Relaxed structures: PuAl3

In PuAl3, every Al atom was replaced by Ga, Cd or Tl. Each began in the structure of PuAl3, and the atoms and the lattice relaxed within its symmetry.

PuAl3 (Pm-3m), spin-polarized, relaxed in HSE06 (our DFT code):
{"group": "Pm-3m", "cell": {"a": 4.268}, "sites": [["Al", "3c", 0, 0.5, 0.5], ["Pu", "1a", 0, 0, 0]]}

PuGa3 (Pm-3m), spin-polarized, relaxed in LDA (our DFT code):
{"group": "Pm-3m", "cell": {"a": 4.146}, "sites": [["Ga", "3c", 0, 0.5, 0.5], ["Pu", "1a", 0, 0, 0]]}

PuGa3 (Pm-3m), spin-polarized, relaxed in HSE06 (our DFT code):
{"group": "Pm-3m", "cell": {"a": 4.252}, "sites": [["Ga", "3c", 0, 0.5, 0.5], ["Pu", "1a", 0, 0, 0]]}

PuTl3 (Pm-3m), spin-polarized, relaxed in LDA (our DFT code):
{"group": "Pm-3m", "cell": {"a": 4.622}, "sites": [["Pu", "1a", 0, 0, 0], ["Tl", "3c", 0, 0.5, 0.5]]}

PuTl3 (Pm-3m), spin-polarized, relaxed in r2SCAN (VASP):
{"group": "Pm-3m", "cell": {"a": 4.771}, "sites": [["Pu", "1a", 0, 0, 0], ["Tl", "3c", 0, 0.5, 0.5]]}

PuTl3 (Pm-3m), spin-polarized, relaxed in HSE06 (our DFT code):
{"group": "Pm-3m", "cell": {"a": 4.768}, "sites": [["Pu", "1a", 0, 0, 0], ["Tl", "3c", 0, 0.5, 0.5]]}
